Relaxed structures: TaNb3Ru4

Films of TaNb3Ru4 with (010) faces were cut to different thicknesses. Each has the bulk's composition, and bare surfaces. Indices refer to the conventional cell of the ordered crystal (Cmmm). The in-plane lattice was held at the bulk's, and all atoms relaxed.

TaNb3Ru4 (Cmmm), relaxed in PBE (VASP):
{"group": "Cmmm", "cell": {"a": 6.876, "b": 12.015, "c": 3.087}, "sites": [["Nb", "2a", 0, 0, 0], ["Nb", "4i", 0, 0.2281, 0], ["Ru", "8q", 0.2238, 0.3736, 0.5], ["Ta", "2b", 0, 0.5, 0]]}

The (010) surface of TaNb3Ru4 (Cmmm), 6.0 Å film, relaxed in PBE (VASP):
8
Lattice="3.0874 0 0 0 6.8756 0 0 0 18.478" pbc="T T F"
Nb 0 3.438 6.656
Ru 1.544 1.59 7.717
Ru 1.544 5.286 7.717
Ta 0 0 9.239
Nb 0 3.438 9.239
Ru 1.544 1.59 10.761
Ru 1.544 5.286 10.761
Nb 0 3.438 11.822

The (010) surface of TaNb3Ru4 (Cmmm), 12.0 Å film, relaxed in PBE (VASP):
16
Lattice="3.0874 0 0 0 6.8756 0 0 0 24.4823" pbc="T T F"
Nb 0 3.438 6.676
Ru 1.544 1.632 7.747
Ru 1.544 5.244 7.747
Ta 0 0 9.147
Nb 0 3.438 9.26
Ru 1.544 1.507 10.754
Ru 1.544 5.369 10.754
Nb 0 3.438 12.003
Nb 0 0 12.48
Ru 1.544 1.931 13.728
Ru 1.544 4.944 13.728
Nb 0 0 15.222
Ta 0 3.438 15.336
Ru 1.544 1.806 16.735
Ru 1.544 5.07 16.735
Nb 0 0 17.806

The (010) surface of TaNb3Ru4 (Cmmm), 18.0 Å film, relaxed in PBE (VASP):
24
Lattice="3.0874 0 0 0 6.8756 0 0 0 30.4867" pbc="T T F"
Nb 0 3.438 6.67
Ru 1.544 1.625 7.735
Ru 1.544 5.25 7.735
Ta 0 0 9.149
Nb 0 3.438 9.25
Ru 1.544 1.508 10.751
Ru 1.544 5.368 10.751
Nb 0 3.438 11.986
Nb 0 0 12.486
Ru 1.544 1.896 13.726
Ru 1.544 4.98 13.726
Nb 0 0 15.243
Ta 0 3.438 15.243
Ru 1.544 1.896 16.761
Ru 1.544 4.98 16.761
Nb 0 0 18.001
Nb 0 3.438 18.5
Ru 1.544 1.508 19.736
Ru 1.544 5.368 19.736
Nb 0 3.438 21.237
Ta 0 0 21.338
Ru 1.544 1.625 22.751
Ru 1.544 5.25 22.751
Nb 0 3.438 23.817
